Relaxed structures: Ti5CN4

One point defect at a time was put into Ti5CN4: C-on-N antisite (site 2 of 2); Ti vacancy (next to 2 C and 4 N); Ti vacancy (next to 6 N). The perfect cell has 30 atoms. Its lattice was held, and the atoms relaxed.

A neutral C-on-N antisite (site 2 of 2) in Ti5CN4 (C2/m), 30-atom cell, relaxed in r2SCAN (VASP):
30
Lattice="4.9962 -4.5114 -0.0014 4.9962 4.5114 -0.0014 -3.6353 0 6.4224" pbc="T T T"
C 0.001 0 0.003
Ti 3.647 -3.008 0.622
Ti 3.646 0 0.627
Ti 3.647 3.008 0.622
N 2.263 -1.5 1.299
N 7.269 0 1.3
N 2.263 1.5 1.299
Ti 5.873 -1.493 1.915
Ti 0.883 0 1.909
Ti 5.873 1.493 1.915
N 4.533 -3.016 2.577
C 4.535 0 2.575
N 4.533 3.016 2.577
Ti 3.189 -1.488 3.199
Ti 8.167 0 3.203
Ti 3.189 1.488 3.199
N 1.819 0 3.847
N 1.825 -3.011 3.851
N 1.825 3.011 3.851
Ti 0.479 -1.504 4.515
Ti 5.458 0 4.502
Ti 0.479 1.504 4.515
N 4.09 -1.509 5.121
N -0.907 0 5.107
N 4.09 1.509 5.121
Ti 2.715 -3.009 5.8
Ti 2.716 0 5.802
Ti 2.715 3.009 5.8
C 1.363 -1.507 6.416
C 1.363 1.507 6.416

A neutral C-on-N antisite (site 2 of 2) in Ti5CN4 (C2/m), 30-atom cell, relaxed in PBEsol (VASP):
30
Lattice="4.9562 -4.4757 -0.0011 4.9562 4.4757 -0.0011 -3.6059 0 6.3704" pbc="T T T"
C 0.001 0 0.003
Ti 3.612 -2.984 0.622
Ti 3.61 0 0.623
Ti 3.612 2.984 0.622
N 2.245 -1.488 1.287
N 7.209 0 1.287
N 2.245 1.488 1.287
Ti 5.834 -1.486 1.902
Ti 0.88 0 1.899
Ti 5.834 1.486 1.902
N 4.497 -2.99 2.555
C 4.5 0 2.553
N 4.497 2.99 2.555
Ti 3.16 -1.481 3.176
Ti 8.103 0 3.177
Ti 3.16 1.481 3.176
N 1.809 -2.987 3.821
N 1.805 0 3.818
N 1.809 2.987 3.821
Ti 0.471 -1.493 4.473
Ti 5.413 0 4.464
Ti 0.471 1.493 4.473
N 4.059 -1.496 5.082
N -0.899 0 5.069
N 4.059 1.496 5.082
Ti 2.699 -2.985 5.749
Ti 2.699 2.985 5.749
Ti 2.7 0 5.751
C 1.352 -1.495 6.365
C 1.352 1.495 6.365

A neutral Ti vacancy (next to 6 N) in Ti5CN4 (C2/m), 30-atom cell, relaxed in r2SCAN (VASP):
{"group": "C2/m", "cell": {"a": 9.992, "b": 9.023, "c": 7.38, "beta": 119.53}, "sites": [["C", "2a", 0, 0, 0], ["C", "4g", 0, 0.3339, 0], ["N", "4i", 0.1018, 0.5, 0.4024], ["N", "4i", 0.2076, 0, 0.813], ["N", "8j", 0.1031, 0.1734, 0.3967], ["N", "8j", 0.1992, 0.3326, 0.7966], ["Ti", "4h", 0, 0.3228, 0.5], ["Ti", "4i", 0.0936, 0.5, 0.8921], ["Ti", "4i", 0.1953, 0, 0.3064], ["Ti", "8j", 0.0966, 0.1637, 0.8958], ["Ti", "8j", 0.2084, 0.3387, 0.3009]]}
